Orthorhombic Ta3CoAu2Zn6 from first principles

Ta3CoAu2Zn6 was built from TaCuZn2 (P4/mmm) by replacing 66.7% of the Cu by Au in an ordered pattern, then replacing Cu by Co.

Method
r2SCAN: meta-GGA DFT (our DFT code), gave the structure
PBEsol: plane-wave DFT (our DFT code), relaxed for itself
PBEsol+SOC: plane-wave DFT (VASP), at the r2SCAN geometry

Computing times, on virtual CPUs of a shared AMD EPYC server
Method | k-points | One run
r2SCAN (our DFT code) | 8×8×4 | 2.7 min on 2 CPUs
PBEsol (our DFT code) | 8×8×4 | 2.6 min on 1 CPU
PBEsol+SOC (VASP) | 8×8×4 | not given
r2SCAN+rVV10 (our DFT code) | 8×8×4 | 76 s on 2 CPUs
One run is the wall time to compute the 12-atom cell from scratch, at fixed geometry with those k-points, plus any analysis of its bands, orbitals and charges, which differs between methods.

r2SCAN tends to overstate a metal's moments. Bulk Ta3CoAu2Zn6 was computed with parallel spins. At its relaxed geometry under PBEsol, the lower of two antiparallel starts ends about 40 meV per magnetic atom lower, so the moment, gap and stability given are not the ground state's. That test may not hold for r2SCAN, which finds much larger moments.

Structure
data_Ta3CoAu2Zn6
_symmetry_space_group_name_H-M 'Cmmm'
_symmetry_Int_Tables_number 65
_cell_length_a 4.032
_cell_length_b 12.108
_cell_length_c 7.451
_cell_angle_alpha 90
_cell_angle_beta 90
_cell_angle_gamma 90
loop_
_atom_site_label
_atom_site_fract_x
_atom_site_fract_y
_atom_site_fract_z
Au1 0 0.1626 0.5
Co1 0 0.5 0.5
Zn1 0 0.3376 0.2638
Zn2 0 0 0.2647
Ta1 0 0.1673 0
Ta2 0 0.5 0

Properties
Method | Formation energy (eV/atom) | Spin moment per atom (μB) | Volume per atom (Å³) | Bulk modulus (GPa)
r2SCAN | −0.071 | 0.13 | 15.16 | 153
PBEsol | −0.046 | 0.09 | 14.80 | 159
PBEsol+SOC | n/a | 0.10 | n/a | n/a

It has no band gap in r2SCAN.

Stability
At 0 K, PBEsol finds no imaginary vibration at the zone centre.